Relaxed structures: PbN3Cl

One point defect at a time was put into PbN3Cl: N vacancy (site 1 of 3); N vacancy (site 3 of 3). The perfect cell has 40 atoms. Its lattice was held, and the atoms relaxed.

PbN3Cl (P21/m), relaxed in HSE06:
{"group": "P2_1/m", "cell": {"a": 5.466, "b": 4.245, "c": 7.693, "beta": 100.01}, "sites": [["Cl", "2e", 0.2584, 0.25, 0.5451], ["N", "2e", 0.1287, 0.75, 0.8741], ["N", "2e", 0.3413, 0.75, 0.8615], ["N", "2e", 0.4509, 0.25, 0.1475], ["Pb", "2e", 0.1527, 0.75, 0.2654]]}

PbN3Cl (P21/m), relaxed in r2SCAN+rVV10:
{"group": "P2_1/m", "cell": {"a": 5.381, "b": 4.226, "c": 7.509, "beta": 101.25}, "sites": [["Cl", "2e", 0.2632, 0.25, 0.5508], ["N", "2e", 0.1288, 0.75, 0.8783], ["N", "2e", 0.345, 0.75, 0.8657], ["N", "2e", 0.4417, 0.25, 0.1424], ["Pb", "2e", 0.1684, 0.75, 0.2632]]}

A neutral N vacancy (site 1 of 3) in PbN3Cl (P21/m), 40-atom cell, spin-polarized, relaxed in HSE06:
39
Lattice="4.0548 0 7.6159 -5.4662 8.4905 -0.053 -5.4662 -8.4905 -0.053" pbc="T T T"
N -6.338 -3.256 0.834
N -6.296 1.141 0.879
N -0.871 1.133 0.887
N -6.296 5.227 0.879
N -7.515 -3.233 0.969
N -2.008 -3.247 1.012
N -8.625 1.102 1.017
N -7.474 1.124 0.959
N -2.049 1.11 1.022
N -3.158 -3.224 1.07
N -3.192 1.081 1.131
N -3.192 5.287 1.131
Pb -4.947 -5.307 1.852
Pb -4.956 -1.088 1.979
Pb -4.956 7.456 1.979
Pb -4.959 3.184 2.186
Cl -7.481 -1.04 3.338
Cl -2.015 -1.083 3.392
Cl -2.026 -5.307 3.496
Cl -1.977 3.184 3.489
Cl -4.764 -3.098 4.019
Cl -4.794 1.026 4.109
Cl 0.703 0.975 4.072
Cl -4.794 5.342 4.109
Pb -1.843 -3.079 5.546
Pb -7.309 0.957 5.492
Pb -1.748 1.091 5.606
Pb -1.748 5.277 5.606
N -0.159 3.184 6.323
N -3.619 3.184 6.393
N 0.971 3.184 6.449
N -4.776 -1.057 6.494
N -3.628 -1.079 6.47
N 0.691 -1.066 6.547
N -5.959 -1.034 6.547
N 1.838 -1.043 6.523
N -4.767 3.184 6.487
N -0.493 -1.089 6.6
N -0.477 -5.307 6.658

A neutral N vacancy (site 1 of 3) in PbN3Cl (P21/m), 40-atom cell, spin-polarized, relaxed in PBEsol (doubtful):
39
Lattice="3.9442 0 7.4296 -5.3793 8.3609 -0.0186 -5.3793 -8.3609 -0.0186" pbc="T T T"
N -6.258 -3.213 0.83
N -0.878 1.123 0.849
N -6.2 1.107 0.886
N -6.2 5.163 0.886
N -7.44 -3.194 0.975
N -2.006 -3.178 1.006
N -7.385 1.088 0.987
N -2.06 1.104 0.994
N -3.172 -3.154 1.082
N -8.552 1.064 1.063
N -3.222 1.08 1.113
N -3.222 5.191 1.113
Pb -4.8 -5.226 1.91
Pb -4.804 -1.034 1.947
Pb -4.804 7.304 1.947
Pb -4.794 3.135 2.169
Cl -7.411 -1.057 3.326
Cl -2.032 -1.033 3.344
Cl -2.052 -5.226 3.41
Cl -1.988 3.135 3.42
Cl -4.723 -3.045 3.961
Cl 0.656 0.955 3.979
Cl -4.735 1.021 4.084
Cl -4.735 5.25 4.084
Pb -1.994 -7.338 5.489
Pb -1.994 -3.113 5.489
Pb -1.884 0.981 5.477
Pb -1.884 5.29 5.477
N -4.099 -5.226 6.161
N 0.147 3.135 6.226
N -3.557 -1.027 6.335
N -3.599 3.135 6.293
N 0.653 -1.063 6.406
N 1.822 -1.063 6.354
N -4.726 -1.027 6.388
N -4.761 3.135 6.39
N -0.569 -5.226 6.533
N -0.535 -1.074 6.487
N -5.914 -1.016 6.469

A neutral N vacancy (site 1 of 3) in PbN3Cl (P21/m), 40-atom cell, spin-polarized, relaxed in r2SCAN:
39
Lattice="3.9665 0 7.4741 -5.4159 8.4932 -0.0154 -5.4159 -8.4932 -0.0154" pbc="T T T"
N -6.305 -3.28 0.831
N -0.89 1.157 0.847
N -6.243 1.118 0.894
N -6.243 5.252 0.894
N -7.483 -3.245 0.975
N -2.01 -3.229 0.997
N -8.586 1.087 1.043
N -7.426 1.105 0.981
N -2.067 1.121 0.99
N -3.17 -3.211 1.059
N -3.221 1.079 1.107
N -3.221 5.29 1.107
Pb -4.855 -5.308 1.89
Pb -4.847 -1.053 1.967
Pb -4.847 7.423 1.967
Pb -4.837 3.185 2.166
Cl -7.448 -1.06 3.325
Cl -2.032 -1.064 3.34
Cl -2.051 -5.308 3.42
Cl -2 3.185 3.427
Cl -4.737 -3.103 4.014
Cl 0.679 0.979 4.029
Cl -4.771 1.039 4.1
Cl -4.771 5.331 4.1
Pb -1.948 -7.507 5.478
Pb -1.948 -3.109 5.478
Pb -1.815 1.073 5.568
Pb -1.815 5.297 5.568
N -0.125 3.185 6.276
N 1.015 3.185 6.331
N -4.764 -1.051 6.449
N -3.606 -1.066 6.414
N 1.81 -1.057 6.429
N -4.761 3.185 6.438
N -3.602 3.185 6.354
N -0.536 -1.091 6.531
N 0.652 -1.072 6.464
N -5.952 -1.033 6.516
N -0.527 -5.308 6.565

A neutral N vacancy (site 1 of 3) in PbN3Cl (P21/m), 40-atom cell, spin-polarized, relaxed in r2SCAN+rVV10:
39
Lattice="3.9183 0 7.3635 -5.3814 8.4517 0.0016 -5.3814 -8.4517 0.0016" pbc="T T T"
N -6.273 -3.264 0.838
N -0.891 1.151 0.837
N -6.21 1.108 0.906
N -6.21 5.231 0.906
N -7.451 -3.229 0.974
N -3.172 -3.191 1.043
N -2.012 -3.208 0.987
N -8.553 1.078 1.045
N -7.393 1.095 0.988
N -2.069 1.116 0.973
N -3.225 1.074 1.082
N -3.225 5.265 1.082
Pb -4.823 -5.282 1.896
Pb -4.827 -1.041 1.943
Pb -4.827 7.379 1.943
Pb -4.803 3.169 2.126
Cl -7.421 -1.064 3.298
Cl -2.039 -1.049 3.297
Cl -2.058 -5.282 3.36
Cl -2.002 3.169 3.376
Cl -4.716 -3.086 3.987
Cl 0.666 0.973 3.986
Cl -4.747 1.041 4.073
Cl -4.747 5.298 4.073
Pb -1.969 -7.445 5.426
Pb -1.969 -3.12 5.426
Pb -1.824 1.058 5.505
Pb -1.824 5.281 5.505
N -0.078 3.169 6.219
N 1.064 3.169 6.231
N -3.595 3.169 6.301
N -3.585 -1.052 6.353
N 0.637 -1.072 6.386
N 1.796 -1.061 6.352
N -4.745 -1.041 6.387
N -4.753 3.169 6.375
N -0.555 -5.282 6.477
N -0.55 -1.086 6.452
N -5.932 -1.027 6.454

A neutral N vacancy (site 3 of 3) in PbN3Cl (P21/m), 40-atom cell, spin-polarized, relaxed in HSE06:
39
Lattice="4.0548 0 7.6159 -5.4662 8.4905 -0.053 -5.4662 -8.4905 -0.053" pbc="T T T"
N -6.397 -3.255 0.837
N -6.36 1.142 0.881
N -0.931 1.132 0.89
N -6.36 5.226 0.881
N -7.575 -3.233 0.972
N -2.072 -3.247 1.016
N -8.688 1.101 1.021
N -7.538 1.124 0.963
N -2.109 1.11 1.025
N -3.222 -3.224 1.074
N -3.251 1.082 1.133
N -3.251 5.286 1.133
Pb -5.009 -5.307 1.863
Pb -5.019 -1.09 1.984
Pb -5.019 7.458 1.984
Pb -5.026 3.184 2.187
Cl -7.542 -1.042 3.343
Cl -2.075 -1.081 3.396
Cl -2.092 -5.307 3.498
Cl -2.036 3.184 3.495
Cl -4.823 -3.099 4.023
Cl -4.857 1.028 4.112
Cl 0.643 0.976 4.077
Cl -4.857 5.34 4.112
Pb -1.902 -7.531 5.554
Pb -1.902 -3.082 5.554
Pb -1.807 1.09 5.614
Pb -1.807 5.278 5.614
N -0.215 3.184 6.329
N -3.682 3.184 6.4
N 0.916 3.184 6.448
N -4.836 -1.057 6.499
N -3.689 -1.079 6.474
N 1.778 -1.044 6.527
N -4.829 3.184 6.491
N -0.554 -1.088 6.607
N 0.63 -1.066 6.552
N -6.02 -1.034 6.554
N -0.54 -5.307 6.658

A neutral N vacancy (site 3 of 3) in PbN3Cl (P21/m), 40-atom cell, spin-polarized, relaxed in PBEsol (doubtful):
39
Lattice="3.9442 0 7.4296 -5.3793 8.3609 -0.0186 -5.3793 -8.3609 -0.0186" pbc="T T T"
N -6.318 -3.214 0.834
N -6.261 1.108 0.891
N -0.939 1.124 0.852
N -6.261 5.163 0.891
N -7.5 -3.195 0.979
N -2.066 -3.178 1.011
N -7.446 1.088 0.992
N -2.121 1.104 0.998
N -3.233 -3.154 1.086
N -8.612 1.064 1.067
N -3.282 1.08 1.118
N -3.282 5.19 1.118
Pb -4.861 -5.226 1.915
Pb -4.864 -1.033 1.953
Pb -4.864 7.304 1.953
Pb -4.855 3.135 2.174
Cl -7.471 -1.058 3.33
Cl -2.092 -1.033 3.349
Cl -2.112 -5.226 3.414
Cl -2.048 3.135 3.425
Cl -4.783 -3.045 3.965
Cl 0.596 0.955 3.984
Cl -4.796 1.021 4.089
Cl -4.796 5.25 4.089
Pb -2.054 -7.338 5.494
Pb -2.054 -3.113 5.494
Pb -1.944 0.981 5.483
Pb -1.944 5.289 5.483
N 0.087 3.135 6.232
N 1.221 3.135 6.182
N -3.617 -1.027 6.339
N -3.659 3.135 6.298
N 0.593 -1.063 6.411
N 1.762 -1.063 6.358
N -4.786 -1.027 6.392
N -4.821 3.135 6.395
N -0.629 -5.226 6.537
N -0.595 -1.074 6.492
N -5.974 -1.016 6.473

A neutral N vacancy (site 3 of 3) in PbN3Cl (P21/m), 40-atom cell, spin-polarized, relaxed in r2SCAN:
39
Lattice="3.9665 0 7.4741 -5.4159 8.4932 -0.0154 -5.4159 -8.4932 -0.0154" pbc="T T T"
N -6.366 -3.28 0.836
N -6.304 1.118 0.899
N -0.95 1.156 0.852
N -6.304 5.252 0.899
N -7.543 -3.244 0.98
N -2.071 -3.228 1.001
N -8.646 1.087 1.048
N -7.487 1.105 0.986
N -2.127 1.121 0.995
N -3.23 -3.211 1.064
N -3.282 1.079 1.112
N -3.282 5.291 1.112
Pb -4.916 -5.308 1.895
Pb -4.908 -1.053 1.971
Pb -4.908 7.423 1.971
Pb -4.898 3.185 2.171
Cl -7.509 -1.059 3.33
Cl -2.093 -1.064 3.345
Cl -2.112 -5.308 3.425
Cl -2.061 3.185 3.431
Cl -4.798 -3.103 4.019
Cl 0.618 0.98 4.034
Cl -4.831 1.039 4.105
Cl -4.831 5.331 4.105
Pb -2.008 -7.508 5.483
Pb -2.008 -3.109 5.483
Pb -1.876 1.073 5.572
Pb -1.876 5.296 5.572
N -0.186 3.185 6.28
N 0.953 3.185 6.338
N -3.666 -1.066 6.419
N 1.749 -1.057 6.434
N -4.821 3.185 6.443
N -3.663 3.185 6.358
N -4.825 -1.051 6.454
N -0.596 -1.091 6.536
N 0.591 -1.072 6.469
N -6.012 -1.033 6.521
N -0.587 -5.308 6.569

A neutral N vacancy (site 3 of 3) in PbN3Cl (P21/m), 40-atom cell, spin-polarized, relaxed in r2SCAN+rVV10:
39
Lattice="3.9183 0 7.3635 -5.3814 8.4517 0.0016 -5.3814 -8.4517 0.0016" pbc="T T T"
N -6.333 -3.263 0.844
N -0.952 1.151 0.842
N -6.27 1.108 0.911
N -6.27 5.231 0.911
N -7.511 -3.229 0.979
N -3.232 -3.191 1.048
N -2.072 -3.208 0.992
N -8.613 1.078 1.049
N -7.453 1.095 0.993
N -2.13 1.116 0.978
N -3.285 1.074 1.088
N -3.285 5.265 1.088
Pb -4.883 -5.282 1.899
Pb -4.887 -1.042 1.948
Pb -4.887 7.38 1.948
Pb -4.862 3.169 2.13
Cl -7.481 -1.064 3.303
Cl -2.099 -1.049 3.301
Cl -2.118 -5.282 3.365
Cl -2.062 3.169 3.381
Cl -4.776 -3.086 3.992
Cl 0.606 0.973 3.991
Cl -4.807 1.041 4.078
Cl -4.807 5.298 4.078
Pb -2.03 -7.445 5.43
Pb -2.03 -3.12 5.43
Pb -1.885 1.058 5.509
Pb -1.885 5.281 5.509
N -0.138 3.169 6.222
N 1.004 3.169 6.239
N -3.656 3.169 6.304
N -3.645 -1.052 6.358
N 0.577 -1.072 6.391
N 1.736 -1.061 6.357
N -4.805 -1.041 6.392
N -4.814 3.169 6.379
N -0.616 -5.282 6.482
N -0.611 -1.086 6.457
N -5.992 -1.027 6.458
